Trigonal PdAg2Ga from first principles

This crystal was modelled from PdAg2In (P-3m1; itself made from Ag by substitution) by replacing In by Ga.

How was it computed?
We optimised the atoms and lattice with plane-wave PBEsol, keeping the symmetry. For comparison we relaxed it with the machine-learned potential PET-OMAD-S.

Computing times, on virtual CPUs of a shared Intel Xeon (Granite Rapids) server
Method | k-points | One run
PBEsol | 15×15×4 | 33 s on 1 CPU
r2SCAN | 15×15×4 | 38 s on 1 CPU
PET-OMAD-S | n/a | under 1 s on 1 CPU
One run is the wall time to compute the 4-atom cell from scratch, at fixed geometry with those k-points, plus any analysis of its bands, orbitals and charges, which differs between methods.

The plasma energy is the unscreened one, from the bands' slopes on the Fermi surface, which was sampled on a fine grid of its own, and not on the k-mesh. It is not the plasmon's energy, which is shifted by transitions between bands. Among metals that have been measured, Drude fits to optical data mostly come within 10% of such values for simple and noble metals. They are up to about 40% lower for transition metals and their compounds, and lower still for strongly correlated ones. The mean over directions is a root mean square. The resistivity is only the part that phonons cause in a perfect, ordered crystal, by the Boltzmann equation with harmonic phonons and no thermal expansion. In tests, half of 39 compounds measured 1.2 to 2 times PBEsol's, in part from their defects. A third measured more, carbides often several times as much, and a few somewhat less. The mean over directions is the inverse of the mean conductivity, and is near a polycrystal's value.

Where are the atoms?
data_PdAg2Ga
_symmetry_space_group_name_H-M 'P-3m1'
_symmetry_Int_Tables_number 164
_cell_length_a 2.855
_cell_length_b 2.855
_cell_length_c 9.006
_cell_angle_alpha 90
_cell_angle_beta 90
_cell_angle_gamma 120
loop_
_atom_site_label
_atom_site_fract_x
_atom_site_fract_y
_atom_site_fract_z
Pd1 0 0 0.5
Ag1 0.3333 0.6667 0.2486
Ga1 0 0 0

What does the calculation predict?
Method | Formation energy (eV/atom) | Volume per atom (Å³) | Resistivity from phonons at 300 K (mean over directions), in μΩ cm | Drude plasma energy (mean over directions), in eV
PBEsol | −0.047 | 15.89 | 5.47 | 7.15
PET-OMAD-S | −0.041 | 15.88 | n/a | n/a

It has no band gap in PBEsol.

What is known of its stability?
At 0 K, PBEsol finds no imaginary vibration in a supercell of 72 atoms.